Relaxed structures: LaPdNiSb2

One point defect at a time was put into LaPdNiSb2: Ni vacancy; Pd vacancy; Sb-on-Pd antisite. The perfect cell has 30 atoms. Its lattice was held, and the atoms relaxed.

LaPdNiSb2 (P4/nmm), relaxed in PBEsol:
{"group": "P4/nmm", "origin": 2, "cell": {"a": 4.557, "c": 10.006}, "sites": [["La", "2c", 0.25, 0.25, 0.7509], ["Ni", "2c", 0.25, 0.25, 0.3878], ["Pd", "2a", 0.25, 0.75, 0], ["Sb", "2b", 0.25, 0.75, 0.5], ["Sb", "2c", 0.25, 0.25, 0.1403]]}

LaPdNiSb2 (P4/nmm), relaxed in r2SCAN+rVV10:
{"group": "P4/nmm", "origin": 2, "cell": {"a": 4.585, "c": 10.052}, "sites": [["La", "2c", 0.25, 0.25, 0.7517], ["Ni", "2c", 0.25, 0.25, 0.3887], ["Pd", "2a", 0.25, 0.75, 0], ["Sb", "2b", 0.25, 0.75, 0.5], ["Sb", "2c", 0.25, 0.25, 0.1405]]}

A neutral Ni vacancy in LaPdNiSb2 (P4/nmm), 30-atom cell, relaxed in r2SCAN:
{"group": "Cmm2", "cell": {"a": 6.515, "b": 19.545, "c": 10.091}, "sites": [["La", "2a", 0, 0, 0.754], ["La", "2b", 0, 0.5, 0.2433], ["La", "4e", 0, 0.1661, 0.2489], ["La", "4e", 0, 0.3335, 0.7514], ["Ni", "2a", 0, 0, 0.3893], ["Ni", "4e", 0, 0.1689, 0.6097], ["Ni", "4e", 0, 0.3352, 0.3894], ["Pd", "4c", 0.25, 0.25, 0.0021], ["Pd", "8f", 0.2493, 0.0834, 0.9989], ["Sb", "2a", 0, 0, 0.1402], ["Sb", "2b", 0, 0.5, 0.8544], ["Sb", "4c", 0.25, 0.25, 0.497], ["Sb", "4e", 0, 0.168, 0.859], ["Sb", "4e", 0, 0.3339, 0.1404], ["Sb", "8f", 0.2469, 0.083, 0.5037]]}

A neutral Ni vacancy in LaPdNiSb2 (P4/nmm), 30-atom cell, relaxed in PBEsol:
{"group": "Cmm2", "cell": {"a": 6.444, "b": 19.333, "c": 10.006}, "sites": [["La", "2a", 0, 0, 0.2468], ["La", "2b", 0, 0.5, 0.755], ["La", "4e", 0, 0.1659, 0.75], ["La", "4e", 0, 0.3322, 0.2483], ["Ni", "2a", 0, 0, 0.6119], ["Ni", "4e", 0, 0.1683, 0.3878], ["Ni", "4e", 0, 0.3356, 0.611], ["Pd", "4c", 0.25, 0.25, 0.9973], ["Pd", "8f", 0.2431, 0.4186, 0.0029], ["Sb", "2a", 0, 0, 0.8612], ["Sb", "2b", 0, 0.5, 0.1573], ["Sb", "4c", 0.25, 0.25, 0.5024], ["Sb", "4e", 0, 0.1665, 0.1384], ["Sb", "4e", 0, 0.334, 0.8595], ["Sb", "8f", 0.2492, 0.0823, 0.4947]]}

A neutral Ni vacancy in LaPdNiSb2 (P4/nmm), 30-atom cell, relaxed in r2SCAN+rVV10:
{"group": "Cmm2", "cell": {"a": 6.484, "b": 19.453, "c": 10.052}, "sites": [["La", "2a", 0, 0, 0.7537], ["La", "2b", 0, 0.5, 0.2439], ["La", "4e", 0, 0.1661, 0.2491], ["La", "4e", 0, 0.3332, 0.7514], ["Ni", "2a", 0, 0, 0.389], ["Ni", "4e", 0, 0.1687, 0.6103], ["Ni", "4e", 0, 0.3352, 0.3894], ["Pd", "4c", 0.25, 0.25, 0.0023], ["Pd", "8f", 0.2484, 0.4171, 0.9985], ["Sb", "2a", 0, 0, 0.1399], ["Sb", "2b", 0, 0.5, 0.8508], ["Sb", "4c", 0.25, 0.25, 0.4972], ["Sb", "4e", 0, 0.1676, 0.8596], ["Sb", "4e", 0, 0.3339, 0.1407], ["Sb", "8f", 0.2477, 0.0828, 0.5041]]}

A neutral Pd vacancy in LaPdNiSb2 (P4/nmm), 30-atom cell, relaxed in r2SCAN:
{"group": "C222", "cell": {"a": 6.515, "b": 19.545, "c": 10.091}, "sites": [["La", "4k", 0.25, 0.25, 0.2468], ["La", "8l", 0.2499, 0.0822, 0.7552], ["Ni", "4k", 0.25, 0.25, 0.6108], ["Ni", "8l", 0.2487, 0.4165, 0.3876], ["Pd", "2b", 0, 0.5, 0], ["Pd", "4g", 0, 0.1676, 0], ["Pd", "4g", 0, 0.3328, 0], ["Sb", "2c", 0, 0.5, 0.5], ["Sb", "2d", 0, 0, 0.5], ["Sb", "4h", 0, 0.1661, 0.5], ["Sb", "4h", 0, 0.3336, 0.5], ["Sb", "4k", 0.25, 0.25, 0.8589], ["Sb", "8l", 0.2441, 0.0819, 0.1369]]}

A neutral Pd vacancy in LaPdNiSb2 (P4/nmm), 30-atom cell, relaxed in PBEsol:
{"group": "C222", "cell": {"a": 6.444, "b": 19.333, "c": 10.006}, "sites": [["La", "4k", 0.25, 0.25, 0.2472], ["La", "8l", 0.2484, 0.4173, 0.7532], ["Ni", "4k", 0.25, 0.25, 0.6117], ["Ni", "8l", 0.2491, 0.4166, 0.3856], ["Pd", "2b", 0, 0.5, 0], ["Pd", "4g", 0, 0.1679, 0], ["Pd", "4g", 0, 0.334, 0], ["Sb", "2c", 0, 0.5, 0.5], ["Sb", "2d", 0, 0, 0.5], ["Sb", "4h", 0, 0.166, 0.5], ["Sb", "4h", 0, 0.3337, 0.5], ["Sb", "4k", 0.25, 0.25, 0.8593], ["Sb", "8l", 0.2402, 0.0807, 0.1354]]}

A neutral Pd vacancy in LaPdNiSb2 (P4/nmm), 30-atom cell, relaxed in r2SCAN+rVV10:
{"group": "C222", "cell": {"a": 6.484, "b": 19.453, "c": 10.052}, "sites": [["La", "4k", 0.25, 0.25, 0.2469], ["La", "8l", 0.2496, 0.4177, 0.7549], ["Ni", "4k", 0.25, 0.25, 0.6108], ["Ni", "8l", 0.2489, 0.4166, 0.3871], ["Pd", "2b", 0, 0.5, 0], ["Pd", "4g", 0, 0.1678, 0], ["Pd", "4g", 0, 0.3332, 0], ["Sb", "2c", 0, 0.5, 0.5], ["Sb", "2d", 0, 0, 0.5], ["Sb", "4h", 0, 0.1661, 0.5], ["Sb", "4h", 0, 0.3337, 0.5], ["Sb", "4k", 0.25, 0.25, 0.8587], ["Sb", "8l", 0.2426, 0.0815, 0.1365]]}

A neutral Sb-on-Pd antisite in LaPdNiSb2 (P4/nmm), 30-atom cell, relaxed in r2SCAN:
{"group": "C222", "cell": {"a": 6.515, "b": 19.545, "c": 10.091}, "sites": [["La", "4k", 0.25, 0.25, 0.2532], ["La", "8l", 0.2405, 0.0833, 0.7462], ["Ni", "4k", 0.25, 0.25, 0.6101], ["Ni", "8l", 0.2498, 0.4168, 0.3921], ["Pd", "2b", 0, 0.5, 0], ["Pd", "4g", 0, 0.1606, 0], ["Pd", "4g", 0, 0.3246, 0], ["Sb", "2a", 0, 0, 0], ["Sb", "2c", 0, 0.5, 0.5], ["Sb", "2d", 0, 0, 0.5], ["Sb", "4h", 0, 0.1671, 0.5], ["Sb", "4h", 0, 0.3332, 0.5], ["Sb", "4k", 0.25, 0.25, 0.8567], ["Sb", "8l", 0.2168, 0.408, 0.1494]]}

A neutral Sb-on-Pd antisite in LaPdNiSb2 (P4/nmm), 30-atom cell, relaxed in PBEsol:
{"group": "C222", "cell": {"a": 6.444, "b": 19.333, "c": 10.006}, "sites": [["La", "4k", 0.25, 0.25, 0.2543], ["La", "8l", 0.24, 0.083, 0.7459], ["Ni", "4k", 0.25, 0.25, 0.6109], ["Ni", "8l", 0.2495, 0.083, 0.391], ["Pd", "2b", 0, 0.5, 0], ["Pd", "4g", 0, 0.1616, 0], ["Pd", "4g", 0, 0.3246, 0], ["Sb", "2a", 0, 0, 0], ["Sb", "2c", 0, 0.5, 0.5], ["Sb", "2d", 0, 0, 0.5], ["Sb", "4h", 0, 0.1671, 0.5], ["Sb", "4h", 0, 0.3335, 0.5], ["Sb", "4k", 0.25, 0.25, 0.8565], ["Sb", "8l", 0.217, 0.4079, 0.1491]]}

A neutral Sb-on-Pd antisite in LaPdNiSb2 (P4/nmm), 30-atom cell, relaxed in r2SCAN+rVV10:
{"group": "C222", "cell": {"a": 6.484, "b": 19.453, "c": 10.052}, "sites": [["La", "4k", 0.25, 0.25, 0.2534], ["La", "8l", 0.2402, 0.0832, 0.7464], ["Ni", "4k", 0.25, 0.25, 0.6102], ["Ni", "8l", 0.25, 0.0831, 0.3918], ["Pd", "2b", 0, 0.5, 0], ["Pd", "4g", 0, 0.161, 0], ["Pd", "4g", 0, 0.3246, 0], ["Sb", "2a", 0, 0, 0], ["Sb", "2c", 0, 0.5, 0.5], ["Sb", "2d", 0, 0, 0.5], ["Sb", "4h", 0, 0.1671, 0.5], ["Sb", "4h", 0, 0.3333, 0.5], ["Sb", "4k", 0.25, 0.25, 0.8565], ["Sb", "8l", 0.2171, 0.408, 0.1494]]}
